Relaxed structures: CoSe

In CoSe, one Se atom in 18 was replaced by P, As or Te. All runs used one cell of 36 atoms, in which the atoms and the lattice relaxed.

CoSe (P-3m1), relaxed in r2SCAN+rVV10:
{"group": "P-3m1", "cell": {"a": 3.684, "c": 6.136}, "sites": [["Co", "2d", "1/3", "2/3", 0.1231], ["Se", "2d", "1/3", "2/3", 0.7507]]}

P substituting for Se in CoSe (P-3m1), 1 in 18, relaxed in r2SCAN+rVV10:
{"group": "R3m", "cell": {"a": 11.017, "c": 18.413}, "sites": [["Co", "3a", 0, 0, 0.0711], ["Co", "3a", 0, 0, 0.4036], ["Co", "3a", 0, 0, 0.7333], ["Co", "9b", 0.1072, 0.2145, 0.8185], ["Co", "9b", 0.1096, 0.5548, 0.8203], ["Co", "9b", 0.1108, 0.5554, 0.1522], ["Co", "18c", 0.0006, 0.3338, 0.4044], ["P", "3a", 0, 0, 0.8498], ["Se", "3a", 0, 0, 0.1948], ["Se", "3a", 0, 0, 0.5276], ["Se", "9b", 0.109, 0.5545, 0.36], ["Se", "9b", 0.1108, 0.5554, 0.0278], ["Se", "9b", 0.1111, 0.2222, 0.0292], ["Se", "18c", 0.0003, 0.3306, 0.8615]]}

P substituting for Se in CoSe (P-3m1), 1 in 18, relaxed in rVV10:
{"group": "R3m", "cell": {"a": 11.236, "c": 18.507}, "sites": [["Co", "3a", 0, 0, 0.0699], ["Co", "3a", 0, 0, 0.3996], ["Co", "3a", 0, 0, 0.7375], ["Co", "9b", 0.107, 0.2141, 0.4857], ["Co", "9b", 0.1097, 0.5549, 0.4872], ["Co", "9b", 0.1107, 0.5553, 0.8193], ["Co", "18c", 0.0001, 0.333, 0.4041], ["P", "3a", 0, 0, 0.5174], ["Se", "3a", 0, 0, 0.1958], ["Se", "3a", 0, 0, 0.8631], ["Se", "9b", 0.1091, 0.5545, 0.0253], ["Se", "9b", 0.1107, 0.5553, 0.6929], ["Se", "9b", 0.1109, 0.2219, 0.6942], ["Se", "18c", 0.0004, 0.3308, 0.5297]]}

As substituting for Se in CoSe (P-3m1), 1 in 18, relaxed in r2SCAN+rVV10:
{"group": "R3m", "cell": {"a": 11.04, "c": 18.419}, "sites": [["As", "3a", 0, 0, 0.5261], ["Co", "3a", 0, 0, 0.0699], ["Co", "3a", 0, 0, 0.4022], ["Co", "3a", 0, 0, 0.7366], ["Co", "9b", 0.1104, 0.5552, 0.4859], ["Co", "9b", 0.111, 0.222, 0.4852], ["Co", "9b", 0.1111, 0.2221, 0.1519], ["Co", "18c", 0.0006, 0.3334, 0.0705], ["Se", "3a", 0, 0, 0.194], ["Se", "3a", 0, 0, 0.8606], ["Se", "9b", 0.1106, 0.5553, 0.0276], ["Se", "9b", 0.1106, 0.5553, 0.3618], ["Se", "9b", 0.111, 0.222, 0.0276], ["Se", "18c", 0.0009, 0.3339, 0.1945]]}

As substituting for Se in CoSe (P-3m1), 1 in 18, relaxed in rVV10:
{"group": "R3m", "cell": {"a": 11.263, "c": 18.525}, "sites": [["As", "3a", 0, 0, 0.5277], ["Co", "3a", 0, 0, 0.0696], ["Co", "3a", 0, 0, 0.4018], ["Co", "3a", 0, 0, 0.7363], ["Co", "9b", 0.1105, 0.5552, 0.4862], ["Co", "9b", 0.111, 0.2221, 0.4855], ["Co", "9b", 0.1111, 0.2222, 0.1522], ["Co", "18c", 0.0004, 0.3333, 0.0702], ["Se", "3a", 0, 0, 0.1955], ["Se", "3a", 0, 0, 0.8621], ["Se", "9b", 0.1106, 0.5553, 0.0263], ["Se", "9b", 0.1108, 0.5554, 0.3602], ["Se", "9b", 0.1111, 0.2221, 0.0261], ["Se", "18c", 0.0008, 0.3339, 0.1961]]}

Te substituting for Se in CoSe (P-3m1), 1 in 18, relaxed in r2SCAN+rVV10:
{"group": "R3m", "cell": {"a": 11.085, "c": 18.537}, "sites": [["Co", "3a", 0, 0, 0.0697], ["Co", "3a", 0, 0, 0.403], ["Co", "3a", 0, 0, 0.736], ["Co", "9b", 0.1005, 0.5502, 0.1514], ["Co", "9b", 0.1104, 0.2209, 0.1512], ["Co", "9b", 0.1109, 0.2218, 0.8182], ["Co", "18c", 0.0005, 0.3343, 0.7367], ["Se", "3a", 0, 0, 0.1934], ["Se", "3a", 0, 0, 0.8595], ["Se", "9b", 0.1095, 0.5548, 0.3621], ["Se", "9b", 0.1108, 0.2215, 0.028], ["Se", "9b", 0.1111, 0.2221, 0.3623], ["Se", "18c", 0.0032, 0.3352, 0.8604], ["Te", "3a", 0, 0, 0.5366]]}

Te substituting for Se in CoSe (P-3m1), 1 in 18, relaxed in rVV10:
{"group": "R3m", "cell": {"a": 11.308, "c": 18.642}, "sites": [["Co", "3a", 0, 0, 0.0695], ["Co", "3a", 0, 0, 0.4024], ["Co", "3a", 0, 0, 0.7358], ["Co", "9b", 0.101, 0.5505, 0.1515], ["Co", "9b", 0.1105, 0.221, 0.1515], ["Co", "9b", 0.1109, 0.2218, 0.8186], ["Co", "18c", 0.0004, 0.3343, 0.7364], ["Se", "3a", 0, 0, 0.1949], ["Se", "3a", 0, 0, 0.8611], ["Se", "9b", 0.1094, 0.5547, 0.3607], ["Se", "9b", 0.1108, 0.2215, 0.0266], ["Se", "9b", 0.1111, 0.2222, 0.3607], ["Se", "18c", 0.003, 0.335, 0.8619], ["Te", "3a", 0, 0, 0.5379]]}
